Relaxed structures: Cd2SnGeAs4

Films of Cd2SnGeAs4 with (100) faces were cut to different thicknesses. Each has the bulk's composition, and bare surfaces. The in-plane lattice was held at the bulk's, and all atoms relaxed.

The (100) surface of Cd2SnGeAs4 (I-4), 6.0 Å film, relaxed in r2SCAN:
16
Lattice="11.6769 0 0 0 6.0592 0 0 0 18.8615" pbc="T T F"
As 3.239 4.276 6.556
As 1.8 2.272 6.779
Cd 5.387 3.286 7.626
Ge 2.729 0.197 8.209
Sn 0.05 3.699 8.21
Cd 9.607 5.729 8.451
As 7.492 4.19 8.859
As 4.728 1.207 9.166
As 10.566 1.823 9.695
As 1.654 4.899 10.002
Cd 3.768 3.36 10.41
Ge 8.567 2.833 10.653
Sn 5.888 5.39 10.651
Cd 11.226 5.803 11.235
As 7.638 0.757 12.083
As 9.077 4.813 12.306

The (100) surface of Cd2SnGeAs4 (I-4), 6.0 Å film, relaxed in PBEsol:
16
Lattice="11.6667 0 0 0 6.0214 0 0 0 18.8615" pbc="T T F"
As 3.221 4.244 6.59
As 1.789 2.248 6.805
Cd 5.379 3.293 7.636
Ge 2.721 0.207 8.222
Sn 0.049 3.705 8.224
Cd 9.59 5.709 8.514
As 7.495 4.16 8.839
As 4.756 1.196 9.138
As 10.589 1.815 9.724
As 1.662 4.873 10.022
Cd 3.757 3.323 10.348
Ge 8.555 2.804 10.639
Sn 5.882 5.327 10.638
Cd 11.212 5.739 11.226
As 7.622 0.763 12.057
As 9.054 4.788 12.271

The (100) surface of Cd2SnGeAs4 (I-4), 9.0 Å film, relaxed in r2SCAN:
24
Lattice="11.6769 0 0 0 6.0592 0 0 0 21.8722" pbc="T T F"
As 3.475 4.146 6.404
As 1.943 2.171 6.532
Sn 11.637 3.47 7.928
Ge 2.796 0.033 7.985
Cd 5.334 3.392 8.068
Cd 9.607 5.49 8.254
As 4.451 1.302 9.331
As 10.172 1.742 9.413
As 7.408 4.439 9.39
As 1.535 4.737 9.571
Sn 6.028 0 10.936
Cd 11.465 0 10.936
Cd 3.059 3.03 10.936
Ge 8.694 3.03 10.936
As 1.535 1.322 12.301
As 7.408 1.62 12.482
As 10.172 4.317 12.459
As 4.451 4.758 12.541
Cd 9.607 0.57 13.618
Cd 5.334 2.667 13.804
Sn 11.637 2.589 13.945
Ge 2.796 6.026 13.887
As 1.943 3.888 15.34
As 3.475 1.913 15.468

The (100) surface of Cd2SnGeAs4 (I-4), 9.0 Å film, relaxed in PBEsol:
24
Lattice="11.6667 0 0 0 6.0214 0 0 0 21.8722" pbc="T T F"
As 3.46 4.125 6.448
As 1.943 2.157 6.573
Ge 2.781 0.045 8.021
Sn 11.654 3.449 7.986
Cd 5.317 3.401 8.098
Cd 9.625 5.424 8.289
As 4.452 1.313 9.342
As 10.142 1.725 9.407
As 7.403 4.417 9.368
As 1.544 4.72 9.639
Sn 6.033 0 10.936
Cd 11.401 0 10.936
Cd 3.089 3.011 10.936
Ge 8.669 3.011 10.936
As 1.544 1.301 12.233
As 7.403 1.604 12.505
As 10.142 4.296 12.465
As 4.452 4.708 12.53
Cd 9.625 0.597 13.583
Cd 5.317 2.621 13.774
Sn 11.654 2.572 13.886
Ge 2.781 5.976 13.851
As 1.943 3.864 15.299
As 3.46 1.897 15.424

The (100) surface of Cd2SnGeAs4 (I-4), 12.0 Å film, relaxed in r2SCAN:
32
Lattice="11.6769 0 0 0 6.0592 0 0 0 24.883" pbc="T T F"
As 3.46 4.189 6.384
As 1.894 2.241 6.515
Ge 2.752 0.064 7.945
Sn 11.578 3.563 7.862
Cd 5.318 3.392 8.031
Cd 9.523 5.568 8.352
As 4.438 1.271 9.276
As 10.374 1.743 9.438
As 7.38 4.369 9.404
As 1.476 4.801 9.546
Cd 2.984 2.994 10.755
Ge 8.787 2.932 10.864
Sn 5.925 5.983 10.941
Cd 11.633 0.127 11.133
As 7.472 1.496 12.314
As 10.096 4.444 12.375
As 4.258 4.645 12.508
As 1.633 1.533 12.569
Cd 5.795 2.903 13.75
Sn 0.087 3.106 13.942
Ge 2.949 0.097 14.019
Cd 8.823 0.036 14.127
As 7.315 4.287 15.337
As 4.536 1.287 15.445
As 1.542 4.72 15.478
As 10.277 1.759 15.607
Cd 3.684 3.52 16.531
Ge 8.59 2.966 16.937
Cd 11.157 5.696 16.852
Sn 5.74 5.526 17.021
As 7.732 0.789 18.368
As 9.298 4.9 18.499

The (100) surface of Cd2SnGeAs4 (I-4), 12.0 Å film, relaxed in PBEsol:
32
Lattice="11.6667 0 0 0 6.0214 0 0 0 24.883" pbc="T T F"
As 3.451 4.166 6.426
As 1.894 2.229 6.556
Sn 11.569 3.552 7.891
Ge 2.739 0.075 7.976
Cd 5.3 3.397 8.068
Cd 9.521 5.53 8.416
As 4.444 1.275 9.292
As 7.373 4.337 9.405
As 10.399 1.724 9.471
As 1.474 4.77 9.587
Cd 2.987 2.964 10.741
Ge 8.779 2.904 10.872
Sn 5.925 5.937 10.96
Cd 11.614 0.109 11.164
As 7.468 1.481 12.346
As 10.062 4.434 12.39
As 1.635 1.53 12.537
As 4.228 4.598 12.493
Cd 5.781 2.902 13.719
Sn 0.091 3.095 13.923
Ge 2.946 0.106 14.011
Cd 8.82 0.046 14.142
As 7.308 4.262 15.296
As 4.566 1.287 15.412
As 1.54 4.695 15.478
As 10.277 1.736 15.591
Cd 3.688 3.502 16.467
Cd 11.134 5.635 16.815
Ge 8.573 2.935 16.907
Sn 5.736 5.48 16.992
As 7.727 0.782 18.327
As 9.284 4.867 18.457

The (100) surface of Cd2SnGeAs4 (I-4), 15.1 Å film, relaxed in r2SCAN:
40
Lattice="11.6769 0 0 0 6.0592 0 0 0 27.8937" pbc="T T F"
As 3.44 4.171 6.371
As 1.876 2.217 6.506
Ge 2.738 0.041 7.939
Sn 11.6 3.529 7.891
Cd 5.295 3.402 8.037
Cd 9.556 5.531 8.29
As 4.396 1.282 9.27
As 10.331 1.717 9.416
As 7.38 4.404 9.362
As 1.501 4.77 9.565
Ge 8.747 2.939 10.826
Cd 2.984 2.973 10.844
Sn 5.931 6.025 10.895
Cd 11.616 0.104 11.092
As 7.398 1.58 12.31
As 10.091 4.395 12.326
As 4.381 4.62 12.489
As 1.592 1.464 12.577
Ge 3.001 0 13.947
Cd 8.779 0 13.947
Sn 0.005 3.03 13.947
Cd 5.884 3.03 13.947
As 1.592 4.595 15.317
As 4.381 1.439 15.405
As 10.091 1.664 15.568
As 7.398 4.479 15.584
Cd 11.616 5.955 16.801
Sn 5.931 0.034 16.998
Cd 2.984 3.087 17.049
Ge 8.747 3.121 17.067
As 1.501 1.289 18.329
As 7.38 1.655 18.532
As 10.331 4.342 18.477
As 4.396 4.777 18.624
Cd 9.556 0.528 19.604
Cd 5.295 2.657 19.856
Sn 11.6 2.53 20.002
Ge 2.738 6.018 19.955
As 1.876 3.842 21.388
As 3.44 1.888 21.523

The (100) surface of Cd2SnGeAs4 (I-4), 15.1 Å film, relaxed in PBEsol:
40
Lattice="11.6667 0 0 0 6.0214 0 0 0 27.8937" pbc="T T F"
As 3.433 4.144 6.424
As 1.875 2.203 6.556
Sn 11.602 3.516 7.943
Ge 2.726 0.051 7.978
Cd 5.278 3.405 8.088
Cd 9.56 5.485 8.348
As 4.392 1.291 9.3
As 10.34 1.696 9.449
As 7.372 4.381 9.368
As 1.51 4.742 9.623
Ge 8.734 2.915 10.84
Cd 2.99 2.945 10.86
Sn 5.927 5.984 10.92
Cd 11.593 0.097 11.12
As 7.391 1.569 12.346
As 10.075 4.378 12.338
As 4.371 4.568 12.495
As 1.588 1.456 12.564
Ge 2.997 0 13.947
Cd 8.775 0 13.947
Sn 0.006 3.011 13.947
Cd 5.876 3.011 13.947
As 1.588 4.566 15.33
As 4.371 1.454 15.398
As 7.391 4.452 15.548
As 10.075 1.644 15.556
Cd 11.593 5.924 16.774
Sn 5.927 0.037 16.974
Cd 2.99 3.076 17.034
Ge 8.734 3.106 17.053
As 1.51 1.28 18.271
As 10.34 4.325 18.444
As 7.372 1.641 18.526
As 4.392 4.731 18.593
Cd 9.56 0.537 19.546
Cd 5.278 2.616 19.806
Ge 2.726 5.971 19.916
Sn 11.602 2.505 19.951
As 1.875 3.818 21.337
As 3.433 1.877 21.47
